Relaxed structures: FeCoB

The amount of C in FeCoB was varied, by putting it in place of one B atom in cells of 36, 24 and 12 atoms. In each cell the atoms and the lattice relaxed.

FeCoB (Fmmm), spin-polarized, relaxed in PBE (VASP):
{"group": "Fmmm", "cell": {"a": 4.185, "b": 7.03, "c": 7.207}, "sites": [["B", "8f", 0.25, 0.25, 0.25], ["Co", "8i", 0, 0, 0.3344], ["Fe", "8h", 0, 0.166, 0]]}

C substituting for B in FeCoB (Fmmm), 8.33% C, spin-polarized, relaxed in PBE (VASP):
{"group": "C222", "cell": {"a": 7.182, "b": 12.616, "c": 7.015}, "sites": [["B", "2b", 0, 0.5, 0], ["B", "2c", 0, 0.5, 0.5], ["B", "2d", 0, 0, 0.5], ["B", "4g", 0, 0.1773, 0], ["B", "4g", 0, 0.3349, 0], ["B", "4h", 0, 0.1662, 0.5], ["B", "4h", 0, 0.3344, 0.5], ["C", "2a", 0, 0, 0], ["Co", "8l", 0.0809, 0.0833, 0.246], ["Co", "8l", 0.0845, 0.4171, 0.2494], ["Co", "8l", 0.0845, 0.2512, 0.7483], ["Fe", "4k", 0.25, 0.25, 0.084], ["Fe", "4k", 0.25, 0.25, 0.4158], ["Fe", "8l", 0.2448, 0.0828, 0.9178], ["Fe", "8l", 0.2494, 0.0833, 0.5832]]}

C substituting for B in FeCoB (Fmmm), 12.5% C, spin-polarized, relaxed in PBE (VASP):
{"group": "I222", "cell": {"a": 7.008, "b": 7.168, "c": 8.437}, "sites": [["B", "2a", 0, 0, 0], ["B", "2b", 0, 0.5, 0.5], ["B", "2d", 0, 0.5, 0], ["B", "4i", 0, 0, 0.2326], ["B", "4j", 0, 0.5, 0.2522], ["C", "2c", 0, 0, 0.5], ["Co", "8k", 0.2459, 0.0803, 0.6255], ["Co", "8k", 0.2478, 0.4148, 0.6237], ["Fe", "8k", 0.0818, 0.2443, 0.3753], ["Fe", "8k", 0.0836, 0.2527, 0.8756]]}

C substituting for B in FeCoB (Fmmm), 25% C, spin-polarized, relaxed in PBE (VASP):
12
Lattice="-4.2372 0 0 0 -3.5108 -3.5746 0 -3.4939 3.558" pbc="T T T"
Co -2.114 -3.554 -2.376
C -2.989 -1.765 -1.782
B -1.197 -1.765 -1.782
Co -4.22 -3.473 -1.216
Fe -4.219 -1.193 -0.052
Fe -4.219 -5.83 0.047
Fe -2.118 -4.685 -0.022
Fe -2.118 -2.338 0.017
Co -4.22 -3.551 1.211
B -3.232 -1.756 1.785
B -0.984 -1.756 1.785
Co -2.114 -3.469 2.371
